Relaxed structures: Mg6Ag5Sn

One point defect at a time was put into Mg6Ag5Sn: Mg vacancy (14-fold site); Ag vacancy (site 3 of 3). The perfect cell has 24 atoms. Its lattice was held, and the atoms relaxed.

Mg6Ag5Sn (C2/m), relaxed in r2SCAN:
{"group": "C2/m", "cell": {"a": 8.296, "b": 14.104, "c": 4.674, "beta": 124.29}, "sites": [["Ag", "2c", 0, 0, 0.5], ["Ag", "4g", 0, 0.1663, 0], ["Ag", "4h", 0, 0.3359, 0.5], ["Mg", "4i", 0.2318, 0, 0.2318], ["Mg", "8j", 0.2417, 0.1721, 0.742], ["Sn", "2b", 0, 0.5, 0]]}

Mg6Ag5Sn (C2/m), relaxed in PBEsol:
{"group": "C2/m", "cell": {"a": 8.246, "b": 14.018, "c": 4.652, "beta": 124.35}, "sites": [["Ag", "2c", 0, 0, 0.5], ["Ag", "4g", 0, 0.1666, 0], ["Ag", "4h", 0, 0.337, 0.5], ["Mg", "4i", 0.2311, 0, 0.2312], ["Mg", "8j", 0.2413, 0.1724, 0.7416], ["Sn", "2b", 0, 0.5, 0]]}

A neutral Mg vacancy (14-fold site) in Mg6Ag5Sn (C2/m), 24-atom cell, relaxed in r2SCAN (doubtful: the result may have an error that comes from the set-up or the analysis):
23
Lattice="2.3371 3.427 7.0521 -2.3371 -3.427 7.0521 4.6743 -6.854 0" pbc="T T T"
Ag 4.624 -6.792 2.329
Mg 2.371 -5.071 2.284
Mg 2.318 -1.719 2.411
Mg 4.671 -5.096 4.623
Mg 0.01 -1.635 4.648
Ag 2.222 -6.644 4.721
Ag 2.175 -3.533 4.742
Ag 2.493 0.102 4.708
Ag -0.048 -3.573 6.788
Mg 2.317 -8.701 6.94
Sn 4.601 -6.802 7.094
Ag 4.704 -3.473 7.056
Mg 2.343 -1.774 7.089
Mg 2.35 -4.904 7.237
Mg 2.301 1.748 7.189
Ag 2.426 -6.926 9.309
Mg -0.013 -1.871 9.371
Mg 4.694 -5.084 9.578
Ag 2.393 -3.283 9.636
Ag 2.297 -0.213 9.714
Mg 2.321 -5.357 11.662
Ag 0.133 -0.193 11.75
Sn 2.387 -3.232 13.744

A neutral Mg vacancy (14-fold site) in Mg6Ag5Sn (C2/m), 24-atom cell, relaxed in PBEsol (doubtful: the result may have an error that comes from the set-up or the analysis):
23
Lattice="2.3262 3.4043 7.0088 -2.3262 -3.4043 7.0088 4.6524 -6.8087 0" pbc="T T T"
Ag 4.596 -6.741 2.316
Mg 2.355 -5.028 2.27
Mg 2.307 -1.713 2.402
Mg 4.658 -5.054 4.59
Mg 0.012 -1.639 4.612
Ag 2.247 -6.595 4.702
Ag 2.145 -3.532 4.72
Ag 2.468 0.094 4.687
Ag -0.055 -3.541 6.753
Mg 2.292 -8.651 6.882
Sn 4.562 -6.755 7.044
Ag 4.683 -3.456 7.022
Mg 2.339 -1.758 7.047
Mg 2.333 -4.845 7.23
Mg 2.289 1.728 7.155
Ag 2.419 -6.896 9.231
Mg -0.004 -1.87 9.312
Mg 4.666 -5.051 9.536
Ag 2.391 -3.238 9.635
Ag 2.282 -0.198 9.619
Mg 2.302 -5.342 11.585
Ag 0.157 -0.221 11.672
Sn 2.385 -3.168 13.594

A neutral Ag vacancy (site 3 of 3) in Mg6Ag5Sn (C2/m), 24-atom cell, relaxed in r2SCAN (doubtful: the result may have an error that comes from the set-up or the analysis):
23
Lattice="2.3371 3.427 7.0521 -2.3371 -3.427 7.0521 4.6743 -6.854 0" pbc="T T T"
Sn 2.329 -3.396 0.023
Ag 4.655 -6.864 2.303
Mg 2.34 -5.195 2.422
Mg 2.337 -1.62 2.495
Mg 4.699 -5.122 4.636
Mg 0.027 -1.748 4.626
Ag 2.337 -6.854 4.726
Ag 2.343 -3.465 4.702
Mg 2.325 -8.673 7.042
Mg 2.35 -5.035 7.042
Mg 2.349 -1.817 6.993
Mg 2.326 1.817 6.993
Ag 0 -3.427 7.074
Ag 4.674 -3.427 7.075
Sn 0.008 -0.031 7.075
Ag 2.337 -6.854 9.37
Ag 2.357 -3.417 9.355
Ag 2.337 0 9.35
Mg 4.671 -5.086 9.474
Mg 0 -1.807 9.547
Mg 2.313 -5.159 11.688
Mg 2.31 -1.679 11.678
Ag 4.668 -6.816 11.754

A neutral Ag vacancy (site 3 of 3) in Mg6Ag5Sn (C2/m), 24-atom cell, relaxed in PBEsol (doubtful: the result may have an error that comes from the set-up or the analysis):
23
Lattice="2.3262 3.4043 7.0088 -2.3262 -3.4043 7.0088 4.6524 -6.8087 0" pbc="T T T"
Ag 4.629 -6.826 2.284
Mg 2.331 -5.165 2.413
Mg 2.328 -1.603 2.493
Mg 4.68 -5.092 4.603
Mg 0.03 -1.74 4.595
Ag 2.326 -6.809 4.713
Ag 2.336 -3.452 4.668
Mg 2.338 -1.802 6.938
Mg 2.314 1.802 6.938
Mg 2.313 -8.624 6.999
Sn 0.001 -6.775 7.043
Mg 2.339 -4.993 6.999
Ag 0 -3.404 7.04
Ag 4.652 -3.404 7.029
Sn -0.001 -0.034 7.043
Ag 2.326 -6.809 9.299
Ag 2.35 -3.387 9.293
Ag 2.326 0 9.277
Mg 4.647 -5.048 9.422
Mg -0.002 -1.802 9.502
Mg 2.299 -5.121 11.612
Mg 2.297 -1.665 11.604
Ag 4.642 -6.761 11.676
